Relaxed structures: InB3P2As2

The amount of Cd in InB3P2As2 was varied, by putting it in place of one In atom in cells of 48 and 32 atoms. In each cell the atoms and the lattice relaxed.

InB3P2As2 (Amm2), relaxed in r2SCAN+D4:
{"group": "Amm2", "cell": {"a": 3.5, "b": 7.147, "c": 10.256}, "sites": [["As", "4e", 0.5, 0.2244, 0.6373], ["B", "2b", 0.5, 0, 0.4991], ["B", "4d", 0, 0.2389, 0.7525], ["In", "2b", 0.5, 0, 0.9987], ["P", "2a", 0, 0, 0.3786], ["P", "2a", 0, 0, 0.844]]}

Cd substituting for In in InB3P2As2 (Amm2), 16.7% Cd, relaxed in r2SCAN:
{"group": "C2", "cell": {"a": 15.633, "b": 10.322, "c": 9.994, "beta": 106.54}, "sites": [["As", "4c", 0.0741, 0.2207, 0.1495], ["As", "4c", 0.0749, 0.7174, 0.6499], ["As", "4c", 0.0916, 0.72, 0.184], ["As", "4c", 0.0925, 0.2201, 0.6835], ["As", "4c", 0.2412, 0.7195, 0.4821], ["As", "4c", 0.242, 0.2214, 0.9827], ["B", "2a", 0, 0.0823, 0], ["B", "2b", 0, 0.5811, 0.5], ["B", "4c", 0.0038, 0.8346, 0.2591], ["B", "4c", 0.0061, 0.3359, 0.7598], ["B", "4c", 0.162, 0.8341, 0.5753], ["B", "4c", 0.1635, 0.3365, 0.0771], ["B", "4c", 0.1662, 0.5818, 0.3332], ["B", "4c", 0.1671, 0.0839, 0.8335], ["B", "4c", 0.1692, 0.8374, 0.0905], ["B", "4c", 0.1723, 0.3363, 0.5941], ["Cd", "2b", 0, 0.0886, 0.5], ["In", "2a", 0, 0.5832, 0], ["In", "4c", 0.1615, 0.0838, 0.3381], ["In", "4c", 0.1688, 0.5824, 0.8332], ["P", "4c", 0.0798, 0.9234, 0.4206], ["P", "4c", 0.0832, 0.4622, 0.4165], ["P", "4c", 0.0835, 0.9629, 0.9166], ["P", "4c", 0.0848, 0.4271, 0.9181], ["P", "4c", 0.2462, 0.9285, 0.251], ["P", "4c", 0.2499, 0.4623, 0.2496]]}

Cd substituting for In in InB3P2As2 (Amm2), 16.7% Cd, relaxed in PBEsol:
{"group": "C2", "cell": {"a": 15.534, "b": 10.262, "c": 9.931, "beta": 106.54}, "sites": [["As", "4c", 0.0739, 0.2211, 0.1492], ["As", "4c", 0.0749, 0.7175, 0.6501], ["As", "4c", 0.0916, 0.7205, 0.1844], ["As", "4c", 0.0928, 0.2207, 0.6839], ["As", "4c", 0.241, 0.7201, 0.4821], ["As", "4c", 0.2418, 0.2219, 0.9821], ["B", "2a", 0, 0.0818, 0], ["B", "2b", 0, 0.5805, 0.5], ["B", "4c", 0.0027, 0.8355, 0.2573], ["B", "4c", 0.0051, 0.3369, 0.758], ["B", "4c", 0.163, 0.835, 0.5777], ["B", "4c", 0.1644, 0.337, 0.0788], ["B", "4c", 0.1663, 0.5813, 0.3334], ["B", "4c", 0.1671, 0.0832, 0.8336], ["B", "4c", 0.1684, 0.8381, 0.0891], ["B", "4c", 0.1715, 0.3374, 0.592], ["Cd", "2b", 0, 0.0892, 0.5], ["In", "2a", 0, 0.5831, 0], ["In", "4c", 0.1607, 0.0835, 0.3389], ["In", "4c", 0.1693, 0.5819, 0.8334], ["P", "4c", 0.0791, 0.9219, 0.4215], ["P", "4c", 0.0832, 0.4614, 0.4165], ["P", "4c", 0.0835, 0.9623, 0.9165], ["P", "4c", 0.0848, 0.426, 0.9181], ["P", "4c", 0.2457, 0.9276, 0.2517], ["P", "4c", 0.25, 0.9617, 0.7503]]}

Cd substituting for In in InB3P2As2 (Amm2), 16.7% Cd, relaxed in r2SCAN+D4:
{"group": "C2", "cell": {"a": 15.578, "b": 10.292, "c": 9.962, "beta": 106.49}, "sites": [["As", "4c", 0.074, 0.2207, 0.1493], ["As", "4c", 0.075, 0.7173, 0.6499], ["As", "4c", 0.0915, 0.72, 0.1841], ["As", "4c", 0.0926, 0.2201, 0.6837], ["As", "4c", 0.2411, 0.7194, 0.482], ["As", "4c", 0.242, 0.2215, 0.9826], ["B", "2a", 0, 0.0822, 0], ["B", "2b", 0, 0.5809, 0.5], ["B", "4c", 0.0036, 0.8346, 0.259], ["B", "4c", 0.0061, 0.336, 0.7598], ["B", "4c", 0.1621, 0.8341, 0.5755], ["B", "4c", 0.1636, 0.3366, 0.0773], ["B", "4c", 0.1662, 0.5817, 0.3333], ["B", "4c", 0.1671, 0.0838, 0.8336], ["B", "4c", 0.169, 0.8375, 0.0904], ["B", "4c", 0.1723, 0.3363, 0.594], ["Cd", "2b", 0, 0.089, 0.5], ["In", "2a", 0, 0.5833, 0], ["In", "4c", 0.1612, 0.084, 0.3383], ["In", "4c", 0.169, 0.5825, 0.8332], ["P", "4c", 0.0796, 0.9231, 0.4208], ["P", "4c", 0.0832, 0.4622, 0.4165], ["P", "4c", 0.0835, 0.963, 0.9166], ["P", "4c", 0.0849, 0.4271, 0.9181], ["P", "4c", 0.2459, 0.9284, 0.2513], ["P", "4c", 0.2499, 0.4623, 0.2496]]}

Cd substituting for In in InB3P2As2 (Amm2), 16.7% Cd, relaxed in HSE06:
{"group": "C2", "cell": {"a": 15.584, "b": 10.29, "c": 9.958, "beta": 106.66}, "sites": [["As", "4c", 0.074, 0.221, 0.1493], ["As", "4c", 0.0751, 0.7173, 0.6502], ["As", "4c", 0.0915, 0.7201, 0.1841], ["As", "4c", 0.0928, 0.2207, 0.6839], ["As", "4c", 0.2412, 0.7196, 0.4822], ["As", "4c", 0.242, 0.2216, 0.9825], ["B", "2a", 0, 0.0823, 0], ["B", "2b", 0, 0.5811, 0.5], ["B", "4c", 0.003, 0.8349, 0.2578], ["B", "4c", 0.0055, 0.3366, 0.7587], ["B", "4c", 0.1627, 0.8345, 0.5769], ["B", "4c", 0.1641, 0.3367, 0.0781], ["B", "4c", 0.1663, 0.5817, 0.3333], ["B", "4c", 0.1671, 0.0838, 0.8336], ["B", "4c", 0.1686, 0.8376, 0.0896], ["B", "4c", 0.1718, 0.337, 0.5927], ["Cd", "2b", 0, 0.0892, 0.5], ["In", "2a", 0, 0.5828, 0], ["In", "4c", 0.1608, 0.0836, 0.3385], ["In", "4c", 0.1693, 0.5818, 0.8331], ["P", "4c", 0.0793, 0.9225, 0.421], ["P", "4c", 0.0832, 0.4617, 0.4165], ["P", "4c", 0.0835, 0.9624, 0.9165], ["P", "4c", 0.085, 0.4271, 0.918], ["P", "4c", 0.2456, 0.9282, 0.2516], ["P", "4c", 0.25, 0.9618, 0.7503]]}

Cd substituting for In in InB3P2As2 (Amm2), 25% Cd, relaxed in r2SCAN:
{"group": "Imm2", "cell": {"a": 7.209, "b": 13.793, "c": 10.344}, "sites": [["As", "4c", 0.2247, 0, 0.3626], ["As", "4c", 0.2248, 0.5, 0.3655], ["As", "8e", 0.2235, 0.2495, 0.3634], ["B", "2a", 0, 0, 0.498], ["B", "2b", 0, 0.5, 0.5022], ["B", "4d", 0, 0.25, 0.5015], ["B", "8e", 0.2356, 0.1248, 0.2465], ["B", "8e", 0.2375, 0.3754, 0.2486], ["Cd", "2b", 0, 0.5, 0.9943], ["In", "2a", 0, 0, 0.0016], ["In", "4d", 0, 0.2568, 0.999], ["P", "4d", 0, 0.1244, 0.6202], ["P", "4d", 0, 0.1283, 0.1549], ["P", "4d", 0, 0.3748, 0.6208], ["P", "4d", 0, 0.3801, 0.1603]]}

Cd substituting for In in InB3P2As2 (Amm2), 25% Cd, relaxed in PBEsol:
{"group": "Imm2", "cell": {"a": 7.161, "b": 13.701, "c": 10.284}, "sites": [["As", "4c", 0.2241, 0, 0.3621], ["As", "4c", 0.2249, 0.5, 0.3653], ["As", "8e", 0.2231, 0.2497, 0.3629], ["B", "2a", 0, 0, 0.4988], ["B", "2b", 0, 0.5, 0.5026], ["B", "4d", 0, 0.2501, 0.502], ["B", "8e", 0.2384, 0.125, 0.2454], ["B", "8e", 0.2408, 0.3756, 0.2477], ["Cd", "2b", 0, 0.5, 0.9939], ["In", "2a", 0, 0, 0.0026], ["In", "4d", 0, 0.2578, 0.9993], ["P", "4d", 0, 0.1243, 0.6209], ["P", "4d", 0, 0.129, 0.1559], ["P", "4d", 0, 0.3748, 0.6216], ["P", "4d", 0, 0.3811, 0.1618]]}

Cd substituting for In in InB3P2As2 (Amm2), 25% Cd, relaxed in r2SCAN+D4:
{"group": "Imm2", "cell": {"a": 7.189, "b": 13.738, "c": 10.314}, "sites": [["As", "4c", 0.2245, 0, 0.3626], ["As", "4c", 0.2247, 0.5, 0.3655], ["As", "8e", 0.2233, 0.2495, 0.3635], ["B", "2a", 0, 0, 0.4981], ["B", "2b", 0, 0.5, 0.5023], ["B", "4d", 0, 0.25, 0.5016], ["B", "8e", 0.2358, 0.1248, 0.2464], ["B", "8e", 0.2378, 0.3755, 0.2486], ["Cd", "2b", 0, 0.5, 0.994], ["In", "2a", 0, 0, 0.0015], ["In", "4d", 0, 0.257, 0.9988], ["P", "4d", 0, 0.1243, 0.6202], ["P", "4d", 0, 0.1284, 0.155], ["P", "4d", 0, 0.3748, 0.6209], ["P", "4d", 0, 0.3802, 0.1605]]}

Cd substituting for In in InB3P2As2 (Amm2), 25% Cd, relaxed in HSE06:
{"group": "Imm2", "cell": {"a": 7.175, "b": 13.749, "c": 10.314}, "sites": [["As", "4c", 0.2241, 0, 0.3621], ["As", "4c", 0.225, 0.5, 0.3656], ["As", "8e", 0.2233, 0.2495, 0.3633], ["B", "2a", 0, 0, 0.498], ["B", "2b", 0, 0.5, 0.5022], ["B", "4d", 0, 0.25, 0.5016], ["B", "8e", 0.2373, 0.125, 0.2458], ["B", "8e", 0.2397, 0.3755, 0.2483], ["Cd", "2b", 0, 0.5, 0.9937], ["In", "2a", 0, 0, 0.0025], ["In", "4d", 0, 0.2576, 0.9992], ["P", "4d", 0, 0.1243, 0.6208], ["P", "4d", 0, 0.1288, 0.155], ["P", "4d", 0, 0.3747, 0.6214], ["P", "4d", 0, 0.3806, 0.1612]]}
